CaTiNiAs2 (I-4m2)

CaTiNiAs2 was built from SrTiNiAs2 (I-4m2) by replacing Sr by Ca.

Method
Structure relaxed by r2SCAN in our DFT code. Relaxed separately: PBEsol (our DFT code), the machine-learned potential PET-OMat-S and optB86b-vdW (VASP).

Computing times, on virtual CPUs of a shared AMD EPYC server
Method | k-points | One run
r2SCAN (our DFT code) | 9×9×9 | 62 s on 1 CPU
r2SCAN (GPAW) | 9×9×9 | not given
PBEsol (our DFT code) | 9×9×9 | 32 s on 1 CPU
optB86b-vdW (VASP) | 9×9×9 | not given
SCAN (VASP) | 9×9×9 | not given
r2SCAN-L (VASP) | 9×9×9 | not given
HSE06 (VASP) | 8×8×8 | not given
PET-OMat-S | n/a | under 1 s on 1 CPU
PBEsol+DMFT (w2dynamics) | 10×10×10 | not given
One run is the wall time to compute the 5-atom cell from scratch, at fixed geometry with those k-points, plus any analysis of its bands, orbitals and charges, which differs between methods. HSE06 (VASP) takes its exact exchange from every second k-point along each axis. DMFT's k-points and times are for primitive cells, which can have fewer atoms, and one run covers its bands and all the iterations of its loop.

The properties listed below are for a state with no moment on Ni. The density of states is a broadened average over interpolated bands, and can be 20% or more from the value at the Fermi level itself.

Structure
{"space_group": "I-4m2 (No. 119)", "abc_angstrom": [3.908, 3.908, 12.445], "angles": [90, 90, 90], "sites": [["Ti", "2c", 0, 0.5, 0.25], ["Ni", "2d", 0.5, 0, 0.25], ["As", "4e", 0, 0, 0.3695], ["Ca", "2a", 0, 0, 0]]}

Properties
Property | r2SCAN | PBEsol | PET-OMat-S | optB86b-vdW
Formation energy (eV/atom) | −0.955 | −0.868 | −0.823 | −0.859
Volume per atom (Å³) | 19.01 | 18.28 | 19.22 | 18.73
Bulk modulus (GPa) | n/a | 74 | 67 | n/a
Density of states at E_F (states/eV per atom) | 0.20 | 0.25 | n/a | 0.25
Shear modulus (GPa) | n/a | 25 | 19 | n/a
Debye temperature from elasticity (K) | n/a | 275 | 243 | n/a
Highest phonon at Γ (cm⁻¹) | n/a | 327 | 307 | n/a

It has no band gap in r2SCAN, and the states at the Fermi level are mainly Ti d and Ni d. Dynamical mean-field theory (PBEsol+DMFT in w2dynamics; U = 8.5 eV and J = 0.93 eV on Ni d; U = 3.7 eV and J = 0.57 eV on Ti d; a static U of 2 eV on As p) describes the paramagnet at 600 K. Such results depend on U and J, and some true Mott insulators stay metals. The paramagnet is a Fermi liquid. It has a mass enhancement of 1.3 and no large unscreened d moment.

Stability
At 0 K, PET-OMat-S finds it unstable, with imaginary vibration in a supercell of 40 atoms (down to 38i cm⁻¹).